Relaxed structures: BaPd6Si4

One point defect at a time was put into BaPd6Si4: Si vacancy (9-fold site); Si vacancy (8-fold site); Si interstitial. The perfect cell has 33 atoms. Its lattice was held, and the atoms relaxed.

BaPd6Si4 (P-6m2), relaxed in r2SCAN:
{"group": "P-6m2", "cell": {"a": 7.108, "c": 4.083}, "sites": [["Ba", "1a", 0, 0, 0], ["Pd", "3j", 0.5329, 0.0658, 0], ["Pd", "3k", 0.2031, 0.4062, 0.5], ["Si", "1c", "1/3", "2/3", 0], ["Si", "3k", 0.417, 0.2085, 0.5]]}

BaPd6Si4 (P-6m2), relaxed in PBEsol:
{"group": "P-6m2", "cell": {"a": 7.096, "c": 4.002}, "sites": [["Ba", "1a", 0, 0, 0], ["Pd", "3j", 0.5334, 0.0669, 0], ["Pd", "3k", 0.203, 0.4059, 0.5], ["Si", "1c", "1/3", "2/3", 0], ["Si", "3k", 0.4104, 0.2052, 0.5]]}

A neutral Si vacancy (9-fold site) in BaPd6Si4 (P-6m2), 33-atom cell, relaxed in r2SCAN:
{"group": "R32", "cell": {"a": 12.312, "c": 12.248}, "sites": [["Ba", "9e", 0, 0.6664, 0.5], ["Pd", "9d", 0, 0.8693, 0], ["Pd", "9e", 0, 0.202, 0.5], ["Pd", "18f", 0.0011, 0.8702, 0.3315], ["Pd", "18f", 0.0014, 0.1994, 0.8341], ["Si", "6c", 0, 0, 0.1676], ["Si", "9d", 0, 0.4567, 0], ["Si", "18f", 0.003, 0.4585, 0.3316]]}

A neutral Si vacancy (9-fold site) in BaPd6Si4 (P-6m2), 33-atom cell, relaxed in PBEsol:
{"group": "R32", "cell": {"a": 12.29, "c": 12.005}, "sites": [["Ba", "9e", 0, 0.6661, 0.5], ["Pd", "9d", 0, 0.8695, 0], ["Pd", "9e", 0, 0.2013, 0.5], ["Pd", "18f", 0.0011, 0.8707, 0.3337], ["Pd", "18f", 0.0013, 0.1998, 0.8335], ["Si", "6c", 0, 0, 0.1686], ["Si", "9d", 0, 0.46, 0], ["Si", "18f", 0.0026, 0.4617, 0.3316]]}

A neutral Si vacancy (8-fold site) in BaPd6Si4 (P-6m2), 33-atom cell, relaxed in r2SCAN:
32
Lattice="7.1081 0 4.0826 -3.554 6.1558 4.0826 -3.554 -6.1558 4.0826" pbc="T T T"
Pd -1.4 -3.257 4.104
Pd 1.429 -3.199 4.054
Si -3.551 -2.075 4.097
Ba 0.009 -0.005 4.083
Pd -3.561 0.393 4.096
Pd 3.485 0.362 4.112
Pd 2.121 2.841 4.061
Pd -2.121 2.887 4.069
Si -1.272 -4.878 6.1
Pd -3.552 -3.665 6.11
Pd 3.738 -3.568 6.127
Si 0.034 -2.615 6.147
Pd -4.957 -1.242 6.124
Pd -2.156 -1.247 6.138
Pd 4.994 -1.166 6.108
Si -4.832 1.3 6.13
Si -2.248 1.291 6.13
Si 4.866 1.301 6.117
Pd -0.047 2.413 6.14
Si 3.566 3.535 6.118
Si -3.512 3.656 6.09
Pd 1.405 4.703 6.12
Pd -1.339 4.947 6.06
Pd 2.154 -1.314 6.188
Si 2.186 1.214 6.157
Ba 3.394 -6.045 8.023
Pd -3.609 0.401 8.126
Pd 1.402 -3.231 8.205
Si -3.532 -2.043 8.151
Pd 2.156 2.859 8.165
Si 0.002 4.103 8.165
Ba -0.176 0.084 8.307

A neutral Si vacancy (8-fold site) in BaPd6Si4 (P-6m2), 33-atom cell, relaxed in PBEsol:
32
Lattice="7.0957 0 4.0016 -3.5479 6.1451 4.0016 -3.5479 -6.1451 4.0016" pbc="T T T"
Pd -1.389 -3.26 4.016
Pd 1.423 -3.209 3.979
Si -3.537 -2.065 4.015
Si 3.545 -2.047 4.002
Ba 0.005 -0.003 4.002
Pd -3.55 0.401 4.011
Pd 3.49 0.372 4.025
Pd 2.129 2.833 3.987
Pd -2.122 2.874 3.992
Pd -1.347 4.927 5.944
Si -1.308 -4.899 5.979
Pd -3.537 -3.665 5.988
Pd 3.703 -3.566 6.007
Si 0.041 -2.563 6.026
Pd -4.94 -1.245 6.002
Pd -2.142 -1.249 6.017
Pd 4.983 -1.174 5.987
Si 2.141 1.193 6.034
Si -4.858 1.269 6.009
Si -2.212 1.266 6.014
Si 4.894 1.283 5.991
Pd -0.039 2.417 6.018
Si 3.568 3.573 5.996
Si -3.51 3.694 5.971
Pd 1.392 4.721 5.998
Pd 2.155 -1.297 6.061
Ba 3.385 -6.036 7.853
Pd 1.407 -3.24 8.031
Si -3.528 -2.049 7.99
Pd -3.587 0.402 7.976
Pd 2.153 2.853 8.003
Ba -0.176 0.086 8.153

A neutral Si interstitial in BaPd6Si4 (P-6m2), 33-atom cell, relaxed in r2SCAN:
34
Lattice="7.1081 0 4.0826 -3.554 6.1558 4.0826 -3.554 -6.1558 4.0826" pbc="T T T"
Pd -0.268 2.371 2.34
Pd -1.191 -3.431 3.455
Si -3.369 -2.16 4.026
Ba -3.468 -5.967 4.09
Pd 1.538 -3.198 4.102
Si 3.589 -1.977 4.097
Pd 3.605 0.433 4.123
Pd -2.228 2.99 4.125
Si 0.012 4.096 4.127
Ba -0.116 -0.05 4.261
Pd 2.118 2.803 4.313
Si -5.057 1.146 5.846
Pd -1.716 -2.453 5.851
Pd 3.538 -3.691 6.004
Si -3.511 3.925 5.969
Si 1.412 -4.985 6.125
Pd -5.032 -1.277 6.072
Pd 4.968 -1.2 6.082
Si 0.499 -2.757 6.22
Pd 2.266 -1.211 6.156
Si -2.82 -0.486 6.177
Si 4.815 1.218 6.162
Si 2.166 1.285 6.17
Si -2.304 1.729 6.183
Pd -0.031 2.565 6.152
Si 3.503 3.652 6.184
Pd 1.405 4.911 6.171
Pd -1.389 5.028 6.223
Si -1.318 -4.835 6.29
Ba -0.175 -0.118 7.99
Pd 3.47 0.418 8.083
Pd 2.083 2.912 8.115
Pd 1.522 -3.304 8.285
Pd -3.573 0.369 8.353

A neutral Si interstitial in BaPd6Si4 (P-6m2), 33-atom cell, relaxed in PBEsol:
34
Lattice="7.0957 0 4.0016 -3.5479 6.1451 4.0016 -3.5479 -6.1451 4.0016" pbc="T T T"
Pd -0.237 2.344 2.295
Pd -1.185 -3.431 3.404
Si -3.375 -2.177 3.947
Ba -3.451 -5.979 3.999
Pd 1.524 -3.201 4.031
Si 3.579 -1.984 4.012
Pd 3.585 0.428 4.037
Pd -2.217 3.001 4.008
Si 0.021 4.114 4.042
Ba -0.127 -0.069 4.189
Pd 2.134 2.798 4.233
Pd -1.733 -2.416 5.747
Si -5.069 1.132 5.73
Si -3.511 3.934 5.847
Pd 3.54 -3.687 5.891
Pd -4.995 -1.29 5.899
Si 1.455 -4.967 6.031
Pd 4.953 -1.216 5.961
Si 2.126 1.249 6.043
Si 4.854 1.179 6.035
Si -2.275 1.734 6.032
Pd -0.022 2.559 6.019
Si 3.503 3.703 6.046
Si 0.463 -2.722 6.105
Pd 2.256 -1.222 6.053
Si -2.805 -0.458 6.088
Pd 1.402 4.915 6.051
Pd -1.389 5.003 6.095
Si -1.412 -4.842 6.166
Ba -0.183 -0.101 7.825
Pd 3.481 0.435 7.915
Pd 2.095 2.909 7.949
Pd 1.512 -3.334 8.12
Pd -3.563 0.413 8.233
